Relaxed structures: Ge4Si

One point defect at a time was put into Ge4Si: Ge vacancy (site 1 of 4); H interstitial. The perfect cell has 30 atoms. Its lattice was held, and the atoms relaxed.

Ge4Si (P-1), relaxed in PBE (GPAW):
{"group": "P-1", "cell": {"a": 4.033, "b": 4.033, "c": 16.603, "alpha": 90.01, "beta": 96.97, "gamma": 119.99}, "sites": [["Ge", "2i", 0.1526, 0.5765, 0.7287], ["Ge", "2i", 0.2534, 0.6265, 0.8804], ["Ge", "2i", 0.3506, 0.1753, 0.5258], ["Ge", "2i", 0.4516, 0.2263, 0.6772], ["Si", "2i", 0.048, 0.0242, 0.0718]]}

A neutral Ge vacancy (site 1 of 4) in Ge4Si (P-1), 30-atom cell, relaxed in PBE (GPAW):
29
Lattice="6.0499 -3.4929 -0.0009 -0.0007 -6.987 -0.0004 0.002 2.328 -16.4392" pbc="T T T"
Si 0.017 -4.642 -15.408
Si 4.004 -4.643 -15.421
Si 2.01 -1.177 -15.405
Ge 2.014 -5.824 -14.593
Ge 6.034 -5.81 -14.612
Ge 4.035 -2.321 -14.613
Ge 2.027 -5.821 -12.063
Ge 6.048 -5.815 -12.087
Ge 4.044 -2.324 -12.086
Ge 4.054 -6.99 -11.18
Ge 2.019 -3.479 -11.195
Ge 6.049 -3.49 -11.188
Ge 4.064 -6.999 -8.658
Ge 2.034 -3.501 -8.675
Ge 0.019 -0.004 -8.67
Ge 4.034 -4.674 -7.769
Ge 2.035 -1.152 -7.774
Ge 0.052 -4.683 -7.731
Ge 0.363 -4.883 -5.162
Ge 3.709 -4.871 -5.232
Ge 2.03 -0.798 -5.241
Ge 4.03 -2.356 -4.642
Ge 0.012 -2.327 -4.642
Ge 1.974 -5.8 -2.248
Ge 6.028 -5.811 -2.127
Ge 4.004 -2.323 -2.126
Si 3.986 -6.967 -1.38
Si 1.988 -3.494 -1.353
Si 6.033 -3.477 -1.361

A neutral H interstitial in Ge4Si (P-1), 30-atom cell, spin-polarized, relaxed in PBE (GPAW):
31
Lattice="6.0499 -3.4929 -0.0009 -0.0007 -6.987 -0.0004 0.002 2.328 -16.4392" pbc="T T T"
Si 6.001 -8.196 -15.22
Si 3.942 -4.714 -15.173
Si 1.958 -1.195 -15.221
Ge 5.992 -5.865 -14.456
Ge 3.971 -2.365 -14.451
Ge 1.944 -5.873 -14.403
Ge 6.007 -5.847 -11.961
Ge 3.987 -2.359 -11.956
Ge 1.958 -5.86 -11.921
Ge 3.998 -7.013 -11.127
Ge 1.972 -3.521 -11.116
Ge 5.994 -3.526 -11.103
Ge 4.028 -6.992 -8.649
Ge 1.998 -3.506 -8.633
Ge 6.023 -3.505 -8.625
Ge 6.033 -8.161 -7.786
Ge 4.013 -4.673 -7.782
Ge 2.014 -1.165 -7.827
Ge 2.034 -1.15 -5.351
Ge 0.001 -4.667 -5.296
Ge 4.024 -4.652 -5.292
Ge 2.013 -5.833 -4.462
Ge 0.029 -2.312 -4.538
Ge 4.02 -2.322 -4.465
Ge 0.367 -2.121 -2.099
Ge 1.915 -5.81 -1.976
Ge 3.989 -2.415 -1.976
H 4.953 -6.45 -1.609
Si 3.647 -7.202 -1.05
Si 2.047 -3.538 -1.132
Si 6.028 -3.447 -1.134
